Relaxed structures: NiCu

Films of NiCu with (10-10) faces were cut to different thicknesses. Each has the bulk's composition, and bare surfaces. Indices refer to the conventional cell of the ordered crystal (R-3m). On the cubic axes of the simpler crystal in which Ni and Cu aren't told apart, (10-10) is of the type {211}. The in-plane lattice was held at the bulk's, and all atoms relaxed.

The (10-10) surface of NiCu (R-3m), 3.6 Å film, relaxed in PBEsol (VASP):
10
Lattice="12.2007 0 0 0 2.4729 0 0 0 15.8555" pbc="T T F"
Cu 4.019 1.236 6.69
Ni 10.059 1.236 6.669
Cu 8.014 0 7.052
Ni 2.002 0 7.233
Cu 0 1.236 7.928
Ni 6.1 1.236 7.928
Ni 10.199 0 8.623
Cu 4.187 0 8.804
Ni 2.142 1.236 9.187
Cu 8.182 1.236 9.165

The (10-10) surface of NiCu (R-3m), 4.3 Å film, relaxed in PBEsol (VASP):
12
Lattice="12.2007 0 0 0 2.4729 0 0 0 16.5694" pbc="T T F"
Ni 9.994 1.236 6.635
Cu 4.037 1.236 6.742
Cu 8.008 0 7.197
Ni 2.048 0 7.29
Cu 12.176 1.236 7.661
Ni 6.064 1.236 7.961
Ni 10.203 0 8.608
Cu 4.092 0 8.909
Ni 2.019 1.236 9.28
Cu 8.26 1.236 9.372
Cu 0.03 0 9.828
Ni 6.274 0 9.935

The (10-10) surface of NiCu (R-3m), 5.0 Å film, relaxed in PBEsol (VASP):
14
Lattice="12.2007 0 0 0 2.4729 0 0 0 17.2832" pbc="T T F"
Cu 4.028 1.236 6.541
Ni 10.061 1.236 6.644
Ni 2.04 0 7.305
Cu 8.069 0 7.253
Cu 12.196 1.236 7.804
Ni 6.091 1.236 7.923
Cu 4.067 0 8.642
Ni 10.167 0 8.642
Ni 2.043 1.236 9.36
Cu 8.139 1.236 9.479
Cu 0.065 0 10.031
Ni 6.094 0 9.978
Ni 10.273 1.236 10.639
Cu 4.106 1.236 10.742

The (10-10) surface of NiCu (R-3m), 5.7 Å film, relaxed in PBEsol (VASP):
16
Lattice="12.2007 0 0 0 2.4729 0 0 0 17.9971" pbc="T T F"
Cu 4.034 1.236 6.603
Ni 10.047 1.236 6.683
Cu 8.022 0 7.126
Ni 2.033 0 7.269
Cu 12.198 1.236 7.847
Ni 6.062 1.236 7.956
Cu 4.058 0 8.718
Ni 10.204 0 8.676
Ni 1.996 1.236 9.321
Cu 8.142 1.236 9.279
Ni 6.138 0 10.041
Cu 0.003 0 10.15
Ni 10.167 1.236 10.728
Cu 4.179 1.236 10.871
Ni 2.154 0 11.314
Cu 8.167 0 11.394
